CaCoNiGe2 (I-4m2)

The starting structure is a calculated one from the Open Quantum Materials Database.

PBEsol: plane-wave DFT (VASP), gave the structure
HSE06: hybrid DFT (our DFT code), at the PBEsol geometry
PET-OMat-S: machine-learned potential, relaxed for itself

Computing times, on virtual CPUs of a shared AMD EPYC server
Method | k-points | One run
PBEsol (VASP) | 10×10×10 | not given
MGGAC (VASP) | 10×10×10 | not given
r2SCAN (our DFT code) | 10×10×10 | 2.2 min on 1 CPU
HSEsol (our DFT code) | 8×8×8 | 1.7 min on 8 CPUs
HSE06 (our DFT code) | 8×8×8 | 1.9 min on 8 CPUs
PET-OMat-S | n/a | under 1 s on 1 CPU
PBEsol+DMFT (w2dynamics) | 12×12×12 | not given
One run is the wall time to compute the 5-atom cell from scratch, at fixed geometry with those k-points, plus any analysis of its bands, orbitals and charges, which differs between methods. DMFT's k-points and times are for primitive cells, which can have fewer atoms, and one run covers its bands and all the iterations of its loop.

The anisotropy is the energy with the spins across an axis, as a mean over such directions, less that with them along it. Here that axis is the crystal's main axis of symmetry. It is the spin-orbit part alone, with no dipolar or shape energy, for a perfectly ordered crystal at 0 K, from the magnetic force theorem on a finer k-mesh than the one listed (in the first method, 17×17×17). In tests on 17 metals, PBEsol gave the measured sign for 16, but came within a factor of two for only 10. HSE06 tends to make a metal's bands too wide and its moments too large, so a GGA is often nearer to measurement. Bulk CaCoNiGe2 was computed with parallel spins. At its relaxed geometry under PBEsol, the lower of two antiparallel starts ends within 15 meV per magnetic atom, so the true order is left open.

Property | Method and value
Formation energy (eV/atom) | PBEsol gives −0.539, PET-OMat-S gives −0.487
Spin moment per atom (μB) | PBEsol gives 0.15, HSE06 gives 0.28
Volume per atom (Å³) | PBEsol gives 15.89, PET-OMat-S gives 16.55
Magnetocrystalline anisotropy (positive for an easy axis), in meV/atom | PBEsol gives 0.001
Magnetocrystalline anisotropy per volume (positive for an easy axis), in MJ/m³ | PBEsol gives 0.01

It has no band gap in PBEsol. It has none in HSEsol or HSE06 either. Dynamical mean-field theory (PBEsol+DMFT in w2dynamics; U = 7.3 eV and J = 0.88 eV on Co d; U = 8.5 eV and J = 0.93 eV on Ni d) describes the paramagnet at 600 K. Such results depend on U and J. The paramagnet is a Fermi liquid. It has a mass enhancement of 1.4 and no large unscreened d moment.

At 0 K, PBEsol finds no imaginary vibration at the zone centre.

The crystal is tetragonal (I-4m2). Its primitive cell in POSCAR format:
CaCoNiGe2
1.0
0 -3.9634 0
-3.9634 0 0
1.9817 -1.9817 -5.0587
Ca Co Ni Ge
1 1 1 2
Direct
0 0 0
0.25 0.25 0.5
0.75 0.75 0.5
0.3702 0.6298 0.2596
0.6298 0.3702 0.7404